Trigonal LaNiZnAl from first principles

The starting structure is a calculated one from the Alexandria database (agm005192394).

r2SCAN: meta-GGA DFT (our DFT code), gave the structure
HSE06: hybrid DFT (our DFT code), relaxed for itself

Computing times, on virtual CPUs of a shared AMD EPYC server
Method | k-points | One run
r2SCAN (our DFT code) | 10×10×10 | 68 s on 1 CPU
r2SCAN+rVV10 (our DFT code) | 10×10×10 | 55 s on 1 CPU
OFR2 (VASP) | 10×10×10 | not given
HSE06 (our DFT code) | 8×8×8 | 73 s on 4 CPUs
HSE12+SOC (our DFT code) | 8×8×8 | 2.5 min on 16 CPUs
PBEsol+DMFT (w2dynamics) | 12×12×12 | not given
One run is the wall time to compute the 4-atom cell from scratch, at fixed geometry with those k-points, plus any analysis of its bands, orbitals and charges, which differs between methods. DMFT's k-points and times are for primitive cells, which can have fewer atoms, and one run covers its bands and all the iterations of its loop.

The properties listed below are for a state with no moment on Ni. The plasma energy is the unscreened one, from the bands' slopes on the Fermi surface, which was sampled on a fine grid of its own, and not on the k-mesh. It is not the plasmon's energy, which is shifted by transitions between bands. Among metals that have been measured, Drude fits to optical data mostly come within 10% of such values for simple and noble metals. They are up to about 40% lower for transition metals and their compounds, and lower still for strongly correlated ones. The mean over directions is a root mean square. The resistivity is only the part that phonons cause in a perfect, ordered crystal, by the Boltzmann equation with harmonic phonons and no thermal expansion. In tests, half of 74 compounds measured 1.1 to 2 times r2SCAN's value, or 1.2 to 2.1 times PBEsol's, in part from their defects. A quarter measured more, carbides often several times as much, and a few about a third less than was computed. The mean over directions is the inverse of the mean conductivity, and is near a polycrystal's value. HSE06 tends to make a metal's bands too wide and its moments too large, so a GGA is often nearer to measurement.

Method | Formation energy (eV/atom) | Volume per atom (Å³) | Resistivity from phonons at 300 K (mean over directions), in μΩ cm | Drude plasma energy (mean over directions), in eV
r2SCAN | −0.442 | 20.06 | 64.9 | 3.92
HSE06 | −0.456 | 20.14 | n/a | n/a

It has no band gap in r2SCAN. It has none in HSE06 or HSE12+SOC either. Dynamical mean-field theory (PBEsol+DMFT in w2dynamics; U = 8.5 eV and J = 0.93 eV on Ni d; no 4f states) describes the paramagnet at 600 K. Such results depend on U and J. The paramagnet is a Fermi liquid. It has a mass enhancement of 1.1 and no large unscreened d moment.

At 0 K, r2SCAN finds no imaginary vibration in a supercell of 256 atoms.

The crystal is trigonal (R3m). Its primitive cell in extended XYZ format, in Å:
4
Lattice="2.1381 3.7033 0 -2.1381 3.7033 0 0 -2.4688 5.067" pbc="T T T"
Al 0 2.469 2.264
Ni 0 4.938 2.258
Zn 0 0 3.042
La 0 4.938 5.055